Computed properties of Fe3Co4PtPd4 (Pmm2)

This crystal was modelled from Fe3Co4PtNi4 (Pmm2; itself made from Ni3Fe by substitution) by replacing Ni by Pd.

Method
GPAW relaxed the cell in PBEsol, with GPAW's PBE PAW data sets, plane waves to 650 eV, Gaussian smearing of 0.1 eV. That geometry also served for r2SCAN (VASP). A copy was also relaxed with the machine-learned potential SevenNet-0 and LDA (VASP).

Computing times, on virtual CPUs of a shared Intel Xeon server
Method | k-points | One run
PBEsol (GPAW) | 9×9×3 | 7.7 min on 8 CPUs
LDA (VASP) | 9×9×3 | not given
r2SCAN (VASP) | 9×9×3 | not given
SevenNet-0 | n/a | under 1 s on 1 CPU
One run is the wall time to compute the 12-atom cell from scratch, at fixed geometry with those k-points, plus any analysis of its bands, orbitals and charges, which differs between methods.

The density of states is a broadened average over interpolated bands, and can be 20% or more from the value at the Fermi level itself. The spins were started parallel, and another order may lie lower.

Structure
The crystal is orthorhombic (Pmm2). Its primitive cell in POSCAR format:
Fe3Co4PtPd4
1.0
3.7152 0 0
0 3.7195 0
0 0 10.9928
Fe Co Pd Pt
3 4 4 1
Direct
0 0 0.9996
0 0 0.3412
0 0 0.6591
0.5 0.5 0.9998
0 0.5 0.5011
0.5 0.5 0.3405
0.5 0.5 0.6594
0.5 0 0.1704
0.5 0 0.5001
0 0.5 0.8301
0.5 0 0.8293
0 0.5 0.1693

Properties
Property | PBEsol | SevenNet-0 | r2SCAN | LDA
Formation energy (eV/atom) | −0.019 | 0.001 | n/a | 0.026
Spin moment per atom (μB) | 1.43 | n/a | 1.53 | 1.40
Volume per atom (Å³) | 12.66 | 13.23 | n/a | 12.23
Bulk modulus (GPa) | n/a | 137 | n/a | n/a
Density of states within 0.4 eV of E_F (states/eV per atom) | 0.83 | n/a | 0.60 | 0.94

It has no band gap in PBEsol. The force field EAM disagrees on the bulk modulus, giving 184 GPa.

Stability
At 0 K, SevenNet-0 finds no imaginary vibration in a supercell of 48 atoms.